Relaxed structures from a DFT study of As on O's site in ZrO2 (Pca21)

They can include metastable forms and reference structures, such as a clean host or a free molecule. Learned potentials proposed many of the starting structures, and made any amorphous part.

A periodic cell (AsO63Zr32, charge +1), relaxed in r2SCAN:
96
Lattice="10.5722 0 0 5.2861 -10.1442 0 5.2861 0 -10.1948" pbc="T T T"
Zr 10.765 -8.955 -10.176
Zr 15.997 -3.86 -10.189
Zr 8.087 -1.163 -10.191
O 9.244 -4.775 -9.04
O 19.907 -9.955 -8.932
O 14.618 -9.944 -8.946
O 17.222 -5.28 -8.883
O 11.964 -5.226 -8.927
O 14.599 -4.852 -8.901
O 6.704 -0.18 -8.921
O 11.968 -0.178 -8.948
O 11.289 -2.85 -8.452
O 11.287 -8.005 -8.36
O 16.505 -7.976 -8.354
O 8.497 -7.296 -8.433
O 13.895 -7.261 -8.4
O 5.936 -2.869 -8.376
O 8.62 -2.156 -8.379
O 13.881 -2.173 -8.381
Zr 10.238 -6.295 -8.047
Zr 18.308 -8.993 -7.674
Zr 7.712 -3.87 -7.667
Zr 13.039 -3.835 -7.664
Zr 5.119 -1.163 -7.682
Zr 10.389 -1.177 -7.708
Zr 13.078 -8.945 -7.626
Zr 15.65 -6.249 -7.641
O 8.89 -5.074 -6.543
O 14.481 -9.968 -6.405
O 9.182 -9.914 -6.378
O 6.505 -0.236 -6.387
O 11.823 -0.238 -6.391
O 6.349 -5.234 -6.325
O 14.273 -4.948 -6.323
O 10.099 -7.111 -5.868
As 11.38 -5.695 -5.935
O 4.521 -2.223 -5.91
O 9.807 -2.172 -5.941
O 7.29 -7.981 -5.839
O 15.205 -7.321 -5.819
O 12.411 -2.958 -5.799
O 7.203 -2.882 -5.819
O 12.656 -8.166 -5.68
Zr 8.089 -1.169 -5.166
Zr 10.792 -9.001 -5.106
Zr 16.067 -9.017 -5.123
Zr 8.029 -6.241 -5.123
Zr 5.413 -3.864 -5.075
Zr 13.405 -1.207 -5.142
Zr 13.566 -6.4 -4.886
Zr 10.596 -3.536 -4.735
O 9.375 -9.983 -3.85
O 14.627 -9.956 -3.837
O 6.774 -5.266 -3.791
O 14.796 -4.97 -3.768
O 9.357 -4.922 -3.816
O 6.704 -0.224 -3.832
O 12.02 -0.203 -3.834
O 12.158 -5.186 -3.577
O 8.851 -2.317 -3.467
O 3.442 -2.246 -3.39
O 6.036 -7.97 -3.31
O 11.34 -7.925 -3.318
O 8.723 -7.302 -3.348
O 6.07 -2.856 -3.292
O 14.024 -7.302 -3.051
O 11.392 -2.763 -3.053
Zr 13.023 -8.989 -2.551
Zr 7.813 -8.94 -2.587
Zr 7.795 -3.882 -2.573
Zr 5.131 -1.182 -2.574
Zr 5.236 -6.292 -2.457
Zr 10.457 -6.242 -2.546
Zr 13.154 -3.849 -2.455
Zr 10.415 -1.066 -2.492
O 9.164 -9.944 -1.295
O 14.448 -9.905 -1.271
O 6.555 -5.209 -1.257
O 3.902 -4.921 -1.286
O 9.164 -4.858 -1.274
O 1.253 -0.16 -1.267
O 6.51 -0.18 -1.287
O 11.767 -5.241 -1.19
O 12.475 -7.954 -0.752
O 7.199 -7.891 -0.8
O 7.225 -2.827 -0.793
O 4.537 -2.201 -0.804
O 9.853 -7.245 -0.748
O 9.845 -2.142 -0.73
O 1.958 -2.901 -0.619
O 4.643 -7.163 -0.495
Zr 13.282 -6.228 -0.054
Zr 10.713 -8.938 -0.011
Zr 8.104 -6.227 -0.009
Zr 5.454 -3.841 -0.043
Zr 8.074 -1.16 -0.014

A periodic cell (AsO63Zr32, charge +3), relaxed in r2SCAN:
96
Lattice="10.5722 0 0 5.2861 -10.1442 0 5.2861 0 -10.1948" pbc="T T T"
Zr 15.991 -8.941 -10.189
Zr 13.394 -6.231 -10.19
Zr 15.983 -3.847 -10.177
O 9.192 -4.723 -9.072
O 14.604 -9.953 -8.94
O 19.904 -9.942 -8.909
O 17.208 -5.272 -8.9
O 11.964 -5.211 -8.889
O 14.614 -4.864 -8.891
O 6.691 -0.207 -8.941
O 11.967 -0.181 -8.936
O 11.279 -8.057 -8.395
O 8.403 -7.268 -8.43
O 13.898 -7.267 -8.404
O 5.99 -2.871 -8.359
O 11.303 -2.839 -8.422
O 13.941 -2.178 -8.422
O 16.471 -8.001 -8.316
Zr 10.173 -6.366 -8.292
O 8.628 -2.152 -8.346
Zr 13.081 -8.981 -7.713
Zr 7.757 -3.886 -7.666
Zr 13.097 -3.812 -7.702
Zr 5.134 -1.165 -7.67
Zr 10.393 -1.171 -7.684
Zr 18.29 -9.002 -7.64
Zr 15.649 -6.269 -7.61
O 9.256 -5.002 -6.471
O 9.144 -9.988 -6.352
O 14.43 -9.905 -6.373
O 6.529 -0.153 -6.374
O 11.803 -0.234 -6.375
O 6.479 -5.242 -6.342
O 14.264 -4.976 -6.332
As 11.353 -6.303 -6.127
O 12.471 -7.771 -5.893
O 12.431 -3.026 -5.855
O 4.54 -2.243 -5.898
O 9.872 -2.136 -5.858
O 7.267 -7.964 -5.811
O 9.91 -7.324 -5.759
O 7.259 -2.886 -5.824
O 15.182 -7.279 -5.741
Zr 16.063 -8.985 -5.098
Zr 8.077 -6.235 -5.11
Zr 5.493 -3.848 -5.077
Zr 13.362 -1.25 -5.122
Zr 8.117 -1.171 -5.134
Zr 10.708 -9.127 -5.044
Zr 10.672 -3.665 -4.861
Zr 13.625 -6.257 -4.762
O 9.358 -10.018 -3.817
O 14.617 -9.929 -3.822
O 6.817 -5.26 -3.769
O 9.42 -4.933 -3.822
O 14.848 -4.934 -3.758
O 6.709 -0.206 -3.828
O 12.021 -0.185 -3.833
O 12.149 -5.124 -3.692
O 11.375 -7.899 -3.386
O 8.78 -2.264 -3.406
O 3.428 -2.243 -3.372
O 6.014 -7.97 -3.263
O 8.696 -7.29 -3.305
O 6.07 -2.849 -3.307
O 11.36 -2.76 -3.215
O 14.037 -7.262 -3.021
Zr 7.792 -8.944 -2.561
Zr 13.022 -8.979 -2.532
Zr 10.438 -6.273 -2.536
Zr 7.819 -3.858 -2.543
Zr 5.142 -1.204 -2.537
Zr 10.411 -1.09 -2.532
Zr 5.283 -6.277 -2.409
Zr 13.129 -3.815 -2.449
O 9.161 -9.943 -1.273
O 14.456 -9.882 -1.264
O 3.878 -4.922 -1.312
O 9.155 -4.861 -1.261
O 1.255 -0.179 -1.278
O 6.512 -0.161 -1.282
O 6.555 -5.181 -1.217
O 11.742 -5.206 -1.246
O 7.166 -7.88 -0.796
O 12.447 -7.926 -0.775
O 7.205 -2.794 -0.785
O 4.52 -2.205 -0.796
O 9.841 -2.145 -0.76
O 9.842 -7.251 -0.748
O 1.922 -2.879 -0.671
O 4.653 -7.101 -0.367
Zr 13.215 -6.193 -0.096
Zr 5.472 -8.992 -0.005
Zr 5.465 -3.809 -0.022
Zr 2.796 -1.174 -0.004
Zr 8.089 -1.13 -0.019

A periodic cell (AsO63Zr32, atomic moments summing to 0.7 μB), relaxed in r2SCAN:
96
Lattice="10.5722 0 0 5.2861 -10.1442 0 5.2861 0 -10.1948" pbc="T T T"
Zr 10.76 -8.968 -10.182
Zr 16 -3.86 -10.187
Zr 8.094 -1.166 -10.19
Zr 13.362 -1.171 -10.193
O 11.962 -5.237 -8.954
O 9.254 -4.795 -9.031
O 14.62 -9.944 -8.939
O 19.913 -9.949 -8.929
O 17.225 -5.279 -8.896
O 14.6 -4.86 -8.911
O 6.709 -0.19 -8.921
O 11.976 -0.173 -8.937
O 11.3 -2.842 -8.455
O 11.283 -8.012 -8.373
O 16.5 -7.98 -8.355
O 8.469 -7.289 -8.437
O 13.895 -7.252 -8.387
O 5.94 -2.884 -8.36
O 8.626 -2.162 -8.373
O 13.888 -2.163 -8.366
Zr 10.223 -6.328 -7.998
Zr 18.31 -8.992 -7.651
Zr 7.735 -3.885 -7.671
Zr 5.115 -1.17 -7.667
Zr 10.395 -1.177 -7.703
Zr 13.065 -8.937 -7.621
Zr 15.672 -6.246 -7.649
Zr 13.043 -3.865 -7.649
O 8.945 -5.019 -6.507
O 9.148 -9.97 -6.387
O 14.462 -9.957 -6.399
O 6.497 -0.215 -6.385
O 11.797 -0.22 -6.389
O 6.417 -5.262 -6.346
O 14.404 -4.89 -6.331
As 11.54 -5.53 -6.095
O 9.862 -7.32 -5.927
O 4.566 -2.205 -5.859
O 9.819 -2.148 -5.922
O 7.226 -7.993 -5.826
O 15.195 -7.309 -5.828
O 7.217 -2.881 -5.826
O 12.452 -2.868 -5.786
O 12.632 -8.127 -5.676
Zr 8.083 -6.275 -5.151
Zr 8.074 -1.157 -5.155
Zr 10.754 -8.952 -5.128
Zr 16.047 -9.013 -5.118
Zr 5.446 -3.887 -5.099
Zr 13.408 -1.193 -5.121
Zr 13.58 -6.36 -4.917
Zr 10.621 -3.555 -4.78
O 9.373 -9.959 -3.837
O 14.616 -9.955 -3.831
O 6.773 -5.279 -3.81
O 9.375 -4.922 -3.831
O 14.779 -4.945 -3.77
O 6.707 -0.239 -3.816
O 12.003 -0.201 -3.828
O 12.135 -5.205 -3.59
O 8.82 -2.304 -3.445
O 6.014 -7.98 -3.282
O 11.313 -7.94 -3.301
O 8.694 -7.283 -3.304
O 6.058 -2.872 -3.282
O 3.423 -2.218 -3.336
O 14.003 -7.289 -3.074
O 11.373 -2.783 -3.064
Zr 13.016 -8.988 -2.558
Zr 7.806 -8.945 -2.581
Zr 10.458 -6.239 -2.556
Zr 7.793 -3.896 -2.588
Zr 5.137 -1.181 -2.574
Zr 5.223 -6.286 -2.472
Zr 13.139 -3.856 -2.466
Zr 10.404 -1.081 -2.502
O 9.162 -9.942 -1.286
O 14.44 -9.919 -1.272
O 6.553 -5.222 -1.272
O 3.9 -4.914 -1.288
O 9.166 -4.859 -1.279
O 1.25 -0.174 -1.268
O 6.507 -0.181 -1.275
O 11.769 -5.239 -1.195
O 12.477 -7.952 -0.755
O 7.21 -7.914 -0.775
O 7.236 -2.841 -0.79
O 4.557 -2.194 -0.777
O 9.863 -7.238 -0.732
O 9.855 -2.142 -0.717
O 1.962 -2.903 -0.621
O 4.633 -7.184 -0.527
Zr 13.292 -6.231 -0.062
Zr 10.717 -8.938 -0.007
Zr 8.1 -6.234 -0.012
Zr 5.463 -3.853 -0.034

A periodic cell (AsO63Zr32, charge +2, atomic moments summing to 0.8 μB), relaxed in r2SCAN:
96
Lattice="10.5722 0 0 5.2861 -10.1442 0 5.2861 0 -10.1948" pbc="T T T"
Zr 10.761 -8.94 -10.164
Zr 13.375 -6.216 -10.171
O 9.249 -4.789 -9.04
O 14.611 -9.934 -8.95
O 19.908 -9.948 -8.931
O 17.226 -5.274 -8.927
O 14.607 -4.833 -8.914
O 6.706 -0.165 -8.922
O 11.967 -0.179 -8.95
O 11.957 -5.234 -8.839
O 16.527 -7.97 -8.366
O 8.527 -7.291 -8.434
O 13.898 -7.248 -8.372
O 5.952 -2.859 -8.413
O 11.3 -2.85 -8.427
O 8.626 -2.163 -8.395
O 13.89 -2.153 -8.38
O 11.272 -7.983 -8.321
Zr 10.21 -6.278 -7.993
Zr 18.311 -8.997 -7.676
Zr 15.67 -6.238 -7.674
Zr 7.712 -3.866 -7.681
Zr 5.129 -1.159 -7.692
Zr 10.387 -1.163 -7.724
Zr 13.078 -8.946 -7.634
Zr 13.071 -3.797 -7.64
O 8.913 -5.083 -6.552
O 14.487 -9.952 -6.408
O 9.196 -9.912 -6.376
O 6.512 -0.234 -6.387
O 11.838 -0.248 -6.392
O 6.369 -5.233 -6.34
O 14.306 -4.956 -6.337
O 9.792 -2.149 -5.964
O 4.51 -2.239 -5.926
O 7.317 -7.99 -5.835
O 15.257 -7.336 -5.845
O 10.148 -7.068 -5.77
As 11.395 -5.672 -5.792
O 12.4 -2.97 -5.773
O 7.202 -2.882 -5.834
O 12.66 -8.162 -5.658
Zr 8.081 -1.153 -5.175
Zr 10.791 -9.024 -5.087
Zr 16.086 -9.041 -5.117
Zr 8.009 -6.236 -5.115
Zr 5.42 -3.863 -5.081
Zr 13.412 -1.209 -5.136
Zr 13.658 -6.452 -4.94
Zr 10.528 -3.484 -4.723
O 9.367 -9.998 -3.845
O 14.626 -9.964 -3.838
O 6.751 -5.27 -3.779
O 12.064 -5.25 -3.753
O 14.768 -4.969 -3.779
O 9.33 -4.927 -3.824
O 6.701 -0.229 -3.831
O 12.017 -0.217 -3.827
O 8.858 -2.334 -3.491
O 3.438 -2.263 -3.377
O 6.023 -7.975 -3.303
O 11.305 -7.961 -3.281
O 8.689 -7.305 -3.337
O 6.069 -2.856 -3.299
O 14.016 -7.288 -3.063
O 11.384 -2.781 -3.054
Zr 13.021 -8.984 -2.551
Zr 7.799 -8.95 -2.57
Zr 7.782 -3.882 -2.559
Zr 5.131 -1.187 -2.559
Zr 10.398 -6.284 -2.536
Zr 13.14 -3.889 -2.524
Zr 10.415 -1.061 -2.481
Zr 5.235 -6.287 -2.443
O 9.158 -9.949 -1.293
O 14.45 -9.9 -1.27
O 11.786 -5.25 -1.285
O 3.892 -4.898 -1.303
O 9.159 -4.868 -1.276
O 1.244 -0.153 -1.259
O 6.516 -0.179 -1.289
O 6.546 -5.206 -1.22
O 12.48 -7.952 -0.75
O 7.195 -7.885 -0.781
O 7.226 -2.826 -0.788
O 4.559 -2.183 -0.773
O 9.838 -7.241 -0.725
O 1.975 -2.912 -0.673
O 9.84 -2.147 -0.741
O 4.639 -7.153 -0.507
Zr 13.292 -6.223 -0.079
Zr 10.718 -8.942 -0.011
Zr 10.726 -3.863 -0.032
Zr 5.454 -3.826 -0.016
Zr 2.794 -1.174 -0.005
Zr 8.075 -1.153 -0.018

A periodic cell (AsO63Zr32, charge +5), relaxed in r2SCAN:
96
Lattice="10.5722 0 0 5.2861 -10.1442 0 5.2861 0 -10.1948" pbc="T T T"
Zr 10.746 -8.894 -10.157
Zr 16.017 -8.935 -10.17
Zr 16.043 -3.883 -10.19
Zr 10.742 -3.824 -10.163
O 14.593 -9.941 -8.929
O 19.926 -9.905 -8.881
O 17.293 -5.266 -8.897
O 9.276 -4.814 -8.938
O 6.66 -0.238 -8.94
O 11.979 -0.171 -8.924
O 12.106 -5.202 -8.783
O 14.708 -4.905 -8.828
O 8.446 -7.337 -8.474
O 6.023 -2.835 -8.467
O 14.004 -2.137 -8.55
O 11.363 -2.826 -8.412
O 8.648 -2.178 -8.432
O 16.423 -7.976 -8.313
O 11.276 -7.947 -8.285
O 13.729 -7.245 -8.233
Zr 13.053 -9.225 -7.676
Zr 9.93 -6.319 -7.712
Zr 5.111 -1.191 -7.687
Zr 10.392 -1.183 -7.682
Zr 18.289 -9.05 -7.61
Zr 7.7 -3.819 -7.639
Zr 13.145 -3.604 -7.603
Zr 15.723 -6.275 -7.531
As 12.449 -6.459 -7.231
O 13.708 -5.364 -6.462
O 9.017 -4.968 -6.35
O 6.463 -0.16 -6.362
O 11.764 -0.226 -6.352
O 9.107 -10.105 -6.335
O 14.419 -9.974 -6.347
O 6.296 -5.142 -6.274
O 14.862 -2.573 -6.161
O 12.582 -7.899 -5.966
O 9.735 -2.22 -5.989
O 7.179 -7.918 -5.877
O 9.78 -7.335 -5.886
O 7.096 -2.761 -5.881
O 12.3 -2.954 -5.847
O 15.138 -7.263 -5.654
Zr 10.68 -8.968 -5.106
Zr 16.052 -8.953 -5.071
Zr 13.32 -1.26 -5.082
Zr 8.089 -1.171 -5.085
Zr 8.029 -6.286 -5.002
Zr 5.465 -3.741 -4.923
Zr 10.523 -3.584 -4.775
Zr 13.4 -6.52 -4.57
O 11.994 -5.123 -3.949
O 9.385 -9.977 -3.82
O 14.633 -9.953 -3.781
O 9.374 -4.959 -3.76
O 14.709 -5.006 -3.849
O 12.053 -0.156 -3.805
O 6.708 -0.135 -3.811
O 6.782 -5.189 -3.704
O 11.599 -7.733 -3.545
O 8.947 -2.384 -3.539
O 3.612 -2.345 -3.493
O 6.106 -7.894 -3.293
O 8.792 -7.342 -3.313
O 6.217 -2.736 -3.311
O 11.493 -2.692 -3.259
O 14.094 -7.306 -2.899
Zr 13.137 -3.868 -2.573
Zr 13.047 -9.022 -2.471
Zr 7.807 -8.947 -2.52
Zr 10.461 -6.267 -2.55
Zr 7.856 -3.832 -2.482
Zr 5.156 -1.139 -2.533
Zr 10.471 -1.077 -2.485
Zr 5.285 -6.242 -2.422
O 9.186 -9.959 -1.271
O 11.841 -5.236 -1.335
O 3.934 -4.834 -1.304
O 6.534 -0.156 -1.268
O 14.488 -9.894 -1.236
O 6.593 -5.192 -1.16
O 9.221 -4.862 -1.244
O 1.257 -0.12 -1.249
O 12.429 -7.913 -0.77
O 1.952 -2.876 -0.79
O 7.216 -2.803 -0.769
O 4.573 -2.199 -0.788
O 9.835 -2.202 -0.842
O 7.223 -7.866 -0.728
O 9.844 -7.251 -0.727
O 4.649 -7.135 -0.52
Zr 13.333 -6.197 -0.099
Zr 8.142 -6.174 -0.039
Zr 2.803 -1.213 -0.038
Zr 8.113 -1.124 -0.035

A periodic cell (AsO63Zr32, charge +4, atomic moments summing to 0.7 μB), relaxed in r2SCAN:
96
Lattice="10.5722 0 0 5.2861 -10.1442 0 5.2861 0 -10.1948" pbc="T T T"
Zr 10.736 -8.959 -10.157
Zr 8.075 -1.106 -10.156
Zr 13.37 -6.239 -10.141
O 17.198 -5.273 -9.007
O 9.198 -4.746 -9.038
O 14.592 -9.91 -8.93
O 19.898 -9.939 -8.905
O 14.596 -4.847 -8.912
O 6.685 -0.155 -8.908
O 11.962 -0.166 -8.932
O 11.927 -5.21 -8.824
O 11.299 -2.804 -8.464
O 8.462 -7.23 -8.379
O 5.952 -2.887 -8.368
O 13.9 -2.162 -8.373
O 8.639 -2.133 -8.388
O 11.257 -7.956 -8.291
O 16.509 -7.98 -8.337
O 13.889 -7.212 -8.303
Zr 10.147 -6.248 -8.028
Zr 13.062 -8.941 -7.671
Zr 15.712 -6.227 -7.684
Zr 7.733 -3.854 -7.706
Zr 5.127 -1.171 -7.663
Zr 10.395 -1.145 -7.695
Zr 18.297 -8.991 -7.639
Zr 13.085 -3.807 -7.648
O 9.144 -9.969 -6.355
O 14.432 -9.866 -6.364
O 6.543 -5.251 -6.391
O 9.224 -4.934 -6.446
O 11.809 -0.235 -6.376
O 6.52 -0.148 -6.367
O 14.485 -4.86 -6.337
As 11.59 -6.305 -5.936
O 7.241 -2.86 -5.868
O 4.539 -2.206 -5.885
O 9.837 -2.09 -5.92
O 7.295 -7.997 -5.777
O 15.286 -7.296 -5.8
O 12.362 -3.067 -5.826
O 12.479 -7.87 -5.678
O 9.987 -7.255 -5.716
Zr 13.353 -1.269 -5.153
Zr 8.098 -1.138 -5.157
Zr 16.084 -9.041 -5.072
Zr 8.06 -6.23 -5.118
Zr 5.508 -3.833 -5.115
Zr 10.67 -9.129 -5.03
Zr 13.899 -6.258 -4.857
Zr 10.485 -3.566 -4.775
O 11.688 -5.533 -4.32
O 9.314 -10.016 -3.813
O 14.61 -9.976 -3.809
O 6.728 -5.291 -3.787
O 9.281 -4.937 -3.793
O 6.705 -0.223 -3.831
O 11.993 -0.249 -3.817
O 14.775 -4.848 -3.709
O 8.903 -2.378 -3.519
O 3.445 -2.217 -3.429
O 8.624 -7.304 -3.284
O 6.112 -2.83 -3.335
O 5.976 -8.018 -3.219
O 11.242 -8.041 -3.211
O 11.434 -2.899 -3.135
O 13.986 -7.234 -3.031
Zr 7.776 -3.896 -2.558
Zr 5.147 -1.188 -2.566
Zr 7.765 -8.979 -2.541
Zr 13.021 -8.979 -2.537
Zr 10.346 -6.331 -2.542
Zr 10.416 -1.129 -2.497
Zr 5.259 -6.294 -2.391
Zr 13.297 -3.632 -2.243
O 11.848 -5.205 -1.478
O 9.18 -9.973 -1.264
O 14.458 -9.921 -1.263
O 3.933 -4.957 -1.264
O 9.152 -4.888 -1.261
O 6.511 -0.2 -1.272
O 6.568 -5.214 -1.199
O 1.241 -0.195 -1.248
O 4.354 -2.369 -0.974
O 7.162 -2.797 -0.805
O 9.8 -2.188 -0.767
O 12.488 -7.974 -0.729
O 7.204 -7.926 -0.724
O 9.854 -7.223 -0.677
O 1.881 -2.853 -0.57
O 4.643 -7.142 -0.416
Zr 13.262 -6.233 -0.124
Zr 10.728 -8.943 -0.003
Zr 10.679 -3.902 -0.05
Zr 5.481 -3.827 -0.005
Zr 8.072 -1.143 -0.004

A periodic cell (AsO63Zr32, charge +3), relaxed in r2SCAN:
96
Lattice="10.5722 0 0 5.2861 -10.1442 0 5.2861 0 -10.1948" pbc="T T T"
Zr 8.115 -1.189 -10.193
O 11.97 -10.073 -8.93
O 14.703 -9.98 -8.894
O 20.021 -9.775 -8.895
O 11.955 -5.299 -8.892
O 17.26 -5.294 -8.916
O 14.616 -4.87 -8.919
O 9.259 -4.829 -8.937
O 12.022 -0.221 -8.91
O 16.601 -7.925 -8.379
O 13.861 -7.29 -8.397
O 11.249 -2.96 -8.355
O 5.977 -2.862 -8.403
O 13.922 -2.117 -8.387
O 8.586 -2.125 -8.313
O 8.847 -7.354 -8.188
As 10.429 -8.461 -8.085
Zr 7.693 -3.851 -7.674
Zr 13.247 -9.031 -7.562
Zr 15.665 -6.236 -7.647
Zr 13.089 -3.851 -7.65
Zr 5.133 -1.256 -7.56
Zr 10.426 -1.247 -7.628
Zr 18.148 -9.017 -7.543
Zr 10.378 -5.848 -7.54
O 6.508 -5.28 -6.383
O 14.432 -4.897 -6.368
O 9.154 -4.751 -6.365
O 9.073 -10.021 -6.339
O 14.474 -9.995 -6.323
O 11.823 -5.165 -6.319
O 6.58 -0.276 -6.347
O 11.731 -0.167 -6.349
O 12.498 -7.939 -5.908
O 15.124 -7.299 -5.864
O 12.505 -2.837 -5.858
O 9.913 -7.116 -5.772
O 7.2 -2.918 -5.825
O 4.578 -2.229 -5.837
O 9.88 -2.175 -5.775
O 7.195 -7.962 -5.748
Zr 10.738 -8.949 -5.168
Zr 8.106 -6.254 -5.094
Zr 13.373 -6.259 -5.086
Zr 5.454 -3.926 -5.083
Zr 8.076 -1.236 -5.074
Zr 13.362 -1.202 -5.056
Zr 15.982 -8.953 -5.021
Zr 10.758 -3.828 -5.012
O 9.379 -9.954 -3.83
O 14.611 -9.988 -3.809
O 6.7 -5.304 -3.819
O 12.017 -5.251 -3.799
O 9.349 -4.886 -3.819
O 14.639 -4.9 -3.817
O 6.695 -0.188 -3.829
O 11.994 -0.19 -3.836
O 11.305 -7.943 -3.332
O 8.641 -7.262 -3.292
O 13.952 -7.296 -3.321
O 6.009 -2.902 -3.273
O 3.376 -2.192 -3.264
O 8.649 -2.234 -3.262
O 11.323 -2.889 -3.239
O 5.956 -8.046 -3.13
Zr 7.846 -8.988 -2.6
Zr 13.03 -8.968 -2.583
Zr 5.124 -6.259 -2.556
Zr 10.422 -6.273 -2.574
Zr 7.767 -3.933 -2.565
Zr 5.145 -1.185 -2.569
Zr 10.397 -1.22 -2.58
Zr 13.087 -3.888 -2.533
O 9.178 -9.952 -1.261
O 14.44 -9.993 -1.304
O 6.516 -5.27 -1.266
O 11.819 -5.286 -1.276
O 3.879 -4.899 -1.275
O 9.166 -4.884 -1.276
O 1.312 -0.308 -1.34
O 6.52 -0.199 -1.274
O 7.237 -7.954 -0.766
O 12.514 -7.961 -0.728
O 9.87 -7.268 -0.736
O 4.531 -7.245 -0.744
O 1.963 -2.923 -0.666
O 7.208 -2.891 -0.724
O 4.567 -2.189 -0.707
O 9.866 -2.188 -0.722
Zr 5.5 -8.979 -0.385
Zr 13.339 -6.237 -0.052
Zr 8.072 -1.236 -0.051
Zr 10.746 -8.971 -0.021
Zr 8.104 -6.26 -0.022
Zr 5.444 -3.894 -0.04
Zr 10.734 -3.904 -0.042

A periodic cell (AsO63Zr32, charge +3), relaxed in r2SCAN:
96
Lattice="10.5722 0 0 5.2861 -10.1442 0 5.2861 0 -10.1948" pbc="T T T"
O 14.811 -10.117 -9.001
O 11.919 -5.294 -8.975
O 9.188 -4.655 -8.976
O 6.645 -0.316 -9.05
O 19.965 -9.909 -8.919
O 17.243 -5.309 -8.911
O 14.585 -5.04 -8.914
O 12.082 -0.201 -8.925
O 16.545 -7.973 -8.394
O 8.751 -7.208 -8.384
O 11.244 -2.979 -8.4
O 5.907 -2.949 -8.353
O 13.902 -2.22 -8.393
O 13.624 -7.456 -8.304
O 8.521 -1.987 -8.181
Zr 13.291 -9.634 -7.728
Zr 18.366 -8.942 -7.667
As 11.907 -7.61 -7.683
Zr 13.05 -3.926 -7.663
Zr 7.646 -3.803 -7.658
Zr 5.079 -1.211 -7.669
Zr 15.73 -6.281 -7.601
Zr 10.163 -5.834 -7.608
Zr 10.569 -1.288 -7.6
O 9.179 -9.964 -6.391
O 6.472 -5.265 -6.383
O 14.409 -4.913 -6.367
O 6.564 -0.306 -6.398
O 11.862 -0.177 -6.388
O 14.579 -10.063 -6.285
O 11.761 -5.191 -6.341
O 9.058 -4.79 -6.3
O 12.501 -7.972 -6.006
O 7.22 -7.947 -5.852
O 9.888 -7.272 -5.874
O 12.498 -2.853 -5.89
O 15.142 -7.294 -5.814
O 7.201 -2.926 -5.768
O 4.576 -2.209 -5.835
O 9.916 -2.229 -5.775
Zr 10.694 -9.017 -5.104
Zr 16.057 -8.987 -5.083
Zr 8.093 -6.3 -5.066
Zr 13.418 -6.231 -5.061
Zr 5.438 -3.899 -5.089
Zr 8.129 -1.283 -5.05
Zr 13.392 -1.211 -5.118
Zr 10.765 -3.881 -5.014
O 6.716 -0.214 -3.856
O 9.367 -9.985 -3.836
O 14.649 -9.995 -3.804
O 6.713 -5.311 -3.836
O 12.042 -5.285 -3.794
O 9.39 -4.949 -3.8
O 14.651 -4.931 -3.82
O 12.017 -0.219 -3.849
O 11.326 -7.973 -3.362
O 8.659 -7.307 -3.269
O 13.951 -7.322 -3.326
O 6.013 -2.935 -3.258
O 8.674 -2.256 -3.271
O 3.372 -2.227 -3.281
O 6.021 -8.015 -3.243
O 11.335 -2.923 -3.24
Zr 7.8 -9.015 -2.561
Zr 13.07 -9.008 -2.588
Zr 5.134 -6.327 -2.559
Zr 10.448 -6.307 -2.552
Zr 7.783 -3.954 -2.58
Zr 5.149 -1.222 -2.58
Zr 10.43 -1.236 -2.581
Zr 13.095 -3.926 -2.529
O 9.18 -9.999 -1.298
O 14.465 -10.008 -1.298
O 6.555 -5.336 -1.315
O 11.8 -5.308 -1.268
O 3.901 -4.967 -1.287
O 9.171 -4.913 -1.28
O 1.27 -0.274 -1.347
O 6.545 -0.241 -1.3
O 12.519 -7.974 -0.772
O 4.578 -2.251 -0.76
O 7.188 -8.036 -0.651
O 4.593 -7.322 -0.706
O 9.835 -7.317 -0.717
O 1.955 -2.98 -0.671
O 7.232 -2.936 -0.74
O 9.896 -2.221 -0.716
Zr 5.419 -9.11 -0.153
Zr 8.08 -6.282 -0.092
Zr 5.476 -3.936 -0.091
Zr 2.839 -1.283 -0.095
Zr 10.797 -9.005 -0.05
Zr 13.365 -6.274 -0.017
Zr 10.705 -3.968 -0.007
Zr 8.105 -1.242 -0.03
